Relaxed structures: PdAg3

The outermost plane of Pd on both faces of a (100) film of PdAg3 was replaced by Mg, Ni or Cd. The film has 20 atoms in its cell. They relaxed, at the in-plane lattice that an earlier step gave it.

A (100) film of PdAg3, about 10 Å thick, relaxed in PBE:
20
Lattice="8.0574 0 0 0 4.1208 0 0 0 21.2416" pbc="T T F"
Ag 2.066 0 6.494
Ag 5.991 0 6.494
Ag 0 2.06 6.528
Pd 4.029 2.06 6.626
Pd 0 0 8.512
Ag 4.029 0 8.594
Ag 2.003 2.06 8.561
Ag 6.055 2.06 8.561
Ag 1.992 0 10.621
Ag 6.066 0 10.621
Ag 0 2.06 10.621
Pd 4.029 2.06 10.621
Ag 4.029 0 12.647
Pd 0 0 12.73
Ag 2.003 2.06 12.68
Ag 6.055 2.06 12.68
Pd 4.029 2.06 14.615
Ag 2.066 0 14.747
Ag 5.991 0 14.747
Ag 0 2.06 14.714

A (100) film of PdAg3, about 10 Å thick, with Mg for the outermost Pd, relaxed in PBE:
20
Lattice="8.0574 0 0 0 4.1208 0 0 0 21.2533" pbc="T T F"
Ag 1.995 0 6.53
Ag 6.063 0 6.53
Ag 0 2.06 6.534
Mg 4.029 2.06 6.503
Pd 0 0 8.551
Ag 4.029 0 8.576
Ag 2.011 2.06 8.568
Ag 6.046 2.06 8.568
Ag 2 0 10.627
Ag 6.058 0 10.627
Ag 0 2.06 10.627
Pd 4.029 2.06 10.627
Pd 0 0 12.702
Ag 4.029 0 12.677
Ag 2.011 2.06 12.686
Ag 6.046 2.06 12.686
Ag 1.995 0 14.723
Ag 6.063 0 14.723
Ag 0 2.06 14.72
Mg 4.029 2.06 14.75

A (100) film of PdAg3, about 10 Å thick, with Ni for the outermost Pd, relaxed in PBE:
20
Lattice="8.0574 0 0 0 4.1208 0 0 0 21.2533" pbc="T T F"
Ag 2.211 0 6.515
Ag 5.846 0 6.515
Ag 0 2.06 6.513
Ni 4.029 2.06 6.868
Pd 0 0 8.477
Ag 4.029 0 8.648
Ag 1.992 2.06 8.555
Ag 6.066 2.06 8.555
Ag 1.969 0 10.627
Ag 6.088 0 10.627
Ag 0 2.06 10.627
Pd 4.029 2.06 10.627
Ag 4.029 0 12.605
Ag 1.992 2.06 12.699
Ag 6.066 2.06 12.699
Pd 0 0 12.777
Ni 4.029 2.06 14.385
Ag 2.211 0 14.738
Ag 5.846 0 14.738
Ag 0 2.06 14.74

A (100) film of PdAg3, about 10 Å thick, with Cd for the outermost Pd, relaxed in PBE:
20
Lattice="8.0574 0 0 0 4.1208 0 0 0 21.2533" pbc="T T F"
Cd 4.029 2.06 6.344
Ag 1.978 0 6.501
Ag 6.079 0 6.501
Ag 0 2.06 6.533
Pd 0 0 8.546
Ag 4.029 0 8.583
Ag 2.014 2.06 8.564
Ag 6.043 2.06 8.564
Ag 1.998 0 10.627
Ag 6.06 0 10.627
Ag 0 2.06 10.627
Pd 4.029 2.06 10.627
Pd 0 0 12.707
Ag 4.029 0 12.67
Ag 2.014 2.06 12.689
Ag 6.043 2.06 12.689
Ag 0 2.06 14.721
Ag 1.978 0 14.752
Ag 6.079 0 14.752
Cd 4.029 2.06 14.91
